Relaxed structures: IrS2

In IrS2, one Ir atom in 8 was replaced by Fe, Nb or Ru. All runs used one cell of 24 atoms, in which the atoms and the lattice relaxed.

Fe substituting for Ir in IrS2 (Pa-3), 1 in 8, relaxed in PBEsol (VASP) (doubtful):
{"group": "R-3", "cell": {"a": 7.967, "c": 19.539}, "sites": [["Fe", "3b", 0, 0, 0.5], ["Ir", "3a", 0, 0, 0], ["Ir", "9d", 0, 0.5, 0.5], ["Ir", "9e", 0, 0.5, 0], ["S", "6c", 0, 0, 0.1858], ["S", "6c", 0, 0, 0.3148], ["S", "18f", 0.0018, 0.251, 0.9377], ["S", "18f", 0.0085, 0.245, 0.4411]]}

Nb substituting for Ir in IrS2 (Pa-3), 1 in 8, relaxed in PBEsol (VASP):
{"group": "R3", "cell": {"a": 8.154, "c": 19.307}, "sites": [["Ir", "3a", 0, 0, 0.4996], ["Ir", "9b", 0, 0.5, 0.9996], ["Ir", "9b", "1/6", 0.8333, 0.8329], ["Nb", "3a", 0, 0, 0.9995], ["S", "3a", 0, 0, 0.1618], ["S", "3a", 0, 0, 0.3079], ["S", "3a", 0, 0, 0.6913], ["S", "3a", 0, 0, 0.8377], ["S", "9b", 0.0004, 0.7508, 0.4378], ["S", "9b", 0.004, 0.7439, 0.9383], ["S", "9b", 0.0773, 0.4067, 0.7276], ["S", "9b", 0.0842, 0.4171, 0.228]]}

Ru substituting for Ir in IrS2 (Pa-3), 1 in 8, relaxed in PBEsol (VASP):
{"group": "R-3", "cell": {"a": 8.009, "c": 19.644}, "sites": [["Ir", "3b", 0, 0, 0.5], ["Ir", "9d", 0, 0.5, 0.5], ["Ir", "9e", 0, 0.5, 0], ["Ru", "3a", 0, 0, 0], ["S", "6c", 0, 0, 0.1844], ["S", "6c", 0, 0, 0.3158], ["S", "18f", 0.0044, 0.2521, 0.4381], ["S", "18f", 0.0069, 0.2512, 0.9388]]}
